Computed properties of Rb5AgSb2 (R-3m)

The starting structure is a calculated one from the Alexandria database (agm005874743).

Method
VASP relaxed the cell in HSE06, with PBE PAW potentials (Rb_sv, Ag, Sb_GW), a 450 eV cutoff, Gaussian smearing of 0.02 eV, 25% exact exchange screened at 0.2 1/Å, and energies, forces and stresses corrected to twice the k-points along each axis by r2SCAN's change. A copy was also relaxed with r2SCAN (VASP).

Computing times, on virtual CPUs of a shared Intel Xeon server
Method | k-points | One run
HSE06 (VASP) | 2×2×2 | 9.3 min on 1 CPU
r2SCAN (VASP) | 5×5×5 | 4.7 min on 1 CPU
SCAN+rVV10 (VASP) | 5×5×5 | 4.2 min on 2 CPUs
Hartree-Fock (VASP) | 3×3×3 | 6.2 min on 8 CPUs
One run is the wall time to compute the 8-atom cell from scratch, at fixed geometry with those k-points, plus any analysis of its bands, orbitals and charges, which differs between methods. Semilocal runs correct the energies, forces and stresses of HSE06 (VASP) for a coarse k-mesh, and a single run's time leaves them out.

Spin-orbit coupling is left out of the properties listed below, though the crystal holds Sb. The HSE06 k-mesh is coarse, which can put its gap about 0.1 eV off.

Properties
Property | Method and value
Band gap (eV) | HSE06 gives 1.19, r2SCAN gives 1.10
Formation energy (eV/atom) | HSE06 gives −0.427, r2SCAN gives −0.508
Volume per atom (Å³) | HSE06 gives 42.28, r2SCAN gives 41.73
Bulk modulus (GPa) | HSE06 gives 14, r2SCAN gives 15

In HSE06 the gap is indirect; the valence edge is mainly Sb p; the conduction edge is mainly Sb s and Rb s. Hartree-Fock typically makes a semiconductor's gap 5.9 eV too wide. Hartree-Fock in the program VASP disagrees on the band gap, giving 5.91 eV. LDA in the program GPAW disagrees on the band gap, giving 0.41 eV. mBJ in the program VASP has no result, as it failed a test of convergence.

Stability
At 0 K, PBEsol in the program VASP finds no imaginary vibration at the zone centre.

Structure
data_Rb5AgSb2
_symmetry_space_group_name_H-M 'R-3m'
_symmetry_Int_Tables_number 166
_cell_length_a 6.254
_cell_length_b 6.254
_cell_length_c 29.954
_cell_angle_alpha 90
_cell_angle_beta 90
_cell_angle_gamma 120
loop_
_atom_site_label
_atom_site_fract_x
_atom_site_fract_y
_atom_site_fract_z
Rb1 0 0 0
Rb2 0 0 0.1317
Rb3 0 0 0.2834
Ag1 0 0 0.5
Sb1 0 0 0.4102